MnFeCo20Ni2 (Amm2)

This crystal was built from FeCo10Ni (Pmm2; itself made from Co by substitution) by replacing 50% of the Fe by Mn in an ordered pattern.

The geometry is from PBEsol (our DFT code, 420 eV cutoff) under symmetry constraints. Single-point runs followed with the hybrid HSEsol (our DFT code). Values from the machine-learned potential PET-OMat-S follow a separate relaxation.

Computing times, on virtual CPUs of a shared AMD EPYC server
Method | k-points | One run
PBEsol (our DFT code) | 7×7×3 | 5 min on 2 CPUs
r2SCAN (VASP) | 7×7×3 | not given
HSEsol (our DFT code) | 7×7×3 | 7.2 min on 16 CPUs
PET-OMat-S | n/a | under 1 s on 1 CPU
One run is the wall time to compute the 24-atom cell from scratch, at fixed geometry with those k-points, plus any analysis of its bands, orbitals and charges, which differs between methods.

The formation energy's elemental references include antiferromagnetic fcc Mn. HSEsol tends to make a metal's bands too wide and its moments too large, so a GGA is often nearer to measurement. HSEsol is HSE06's screened hybrid on PBEsol in place of PBE. The spins were started parallel, and another order may lie lower. A review of the runs doubts the spin moment per atom from r2SCAN (VASP) and HSEsol (our DFT code), as the result may owe much to the strain of another method's geometry.

data_MnFeCo20Ni2
_symmetry_space_group_name_H-M 'Amm2'
_symmetry_Int_Tables_number 38
_cell_length_a 11.895
_cell_length_b 4.915
_cell_length_c 8.52
_cell_angle_alpha 90
_cell_angle_beta 90
_cell_angle_gamma 90
loop_
_atom_site_label
_atom_site_fract_x
_atom_site_fract_y
_atom_site_fract_z
Mn1 0.5 0 0.4166
Fe1 0.5 0 0.9157
Co1 0.3331 0 0.5838
Co2 0.332 0 0.0839
Co3 0.167 0.2502 0.1668
Co4 0 0 0.5826
Co5 0 0 0.0825
Co6 0.5 0.2512 0.166
Co7 0.3331 0.2501 0.3336
Co8 0.167 0 0.4169
Co9 0.1682 0 0.9166
Ni1 0 0.2506 0.3332

Property | Method and value
Formation energy (eV/atom) | PET-OMat-S gives 0.015
Spin moment per atom (μB) | HSEsol gives 1.84
Volume per atom (Å³) | PET-OMat-S gives 10.83
Bulk modulus (GPa) | PET-OMat-S gives 108

The force field MEAM disagrees on the bulk modulus, giving 202 GPa. The hybrid HSE06 in our DFT code has no result, as its relaxation didn't settle in 14 steps.

At 0 K, PET-OMat-S finds no imaginary vibration at the zone centre. Its PBEsol energy of mixing from FeCo10Ni and MnCo10Ni in the Pmm2 structure is −3 meV/atom.